Relaxed structures: CoPt6Cu5

In CoPt6Cu5, every Pt atom was replaced by Ni, Ru or Ag. Each began in the structure of CoPt6Cu5, and the atoms and the lattice relaxed within its symmetry.

CoPt6Cu5 (Immm), spin-polarized, relaxed in PBEsol:
{"group": "Immm", "cell": {"a": 3.848, "b": 7.13, "c": 11.577}, "sites": [["Co", "2a", 0, 0, 0], ["Cu", "2d", 0, 0.5, 0], ["Cu", "4i", 0, 0, 0.3347], ["Cu", "4j", 0, 0.5, 0.3323], ["Pt", "4h", 0, 0.2551, 0.5], ["Pt", "8l", 0, 0.2479, 0.166]]}

CoRu6Cu5 (Immm), relaxed in PBEsol:
{"group": "Immm", "cell": {"a": 3.592, "b": 7.653, "c": 10.82}, "sites": [["Co", "2a", 0, 0, 0], ["Cu", "2d", 0, 0.5, 0], ["Cu", "4i", 0, 0, 0.3367], ["Cu", "4j", 0, 0.5, 0.3315], ["Ru", "4h", 0, 0.2606, 0.5], ["Ru", "8l", 0, 0.2471, 0.1655]]}

CoAg6Cu5 (Immm), spin-polarized, relaxed in PBEsol:
{"group": "Immm", "cell": {"a": 3.919, "b": 7.344, "c": 11.678}, "sites": [["Ag", "4h", 0, 0.2484, 0.5], ["Ag", "8l", 0, 0.2512, 0.1669], ["Co", "2a", 0, 0, 0], ["Cu", "2d", 0, 0.5, 0], ["Cu", "4i", 0, 0, 0.3325], ["Cu", "4j", 0, 0.5, 0.3376]]}

CoAg6Cu5 (Immm), held on the lattice of CoPt6Cu5, spin-polarized, relaxed in r2SCAN:
{"group": "Immm", "cell": {"a": 3.877, "b": 7.192, "c": 11.621}, "sites": [["Ag", "4h", 0, 0.2457, 0.5], ["Ag", "8l", 0, 0.2523, 0.1672], ["Co", "2a", 0, 0, 0], ["Cu", "2d", 0, 0.5, 0], ["Cu", "4i", 0, 0, 0.3314], ["Cu", "4j", 0, 0.5, 0.3365]]}

CoAg6Cu5 (Immm), held on the lattice of CoPt6Cu5, spin-polarized, relaxed in PBEsol:
{"group": "Immm", "cell": {"a": 3.848, "b": 7.13, "c": 11.577}, "sites": [["Ag", "4h", 0, 0.2484, 0.5], ["Ag", "8l", 0, 0.2511, 0.1669], ["Co", "2a", 0, 0, 0], ["Cu", "2d", 0, 0.5, 0], ["Cu", "4i", 0, 0, 0.3326], ["Cu", "4j", 0, 0.5, 0.3371]]}
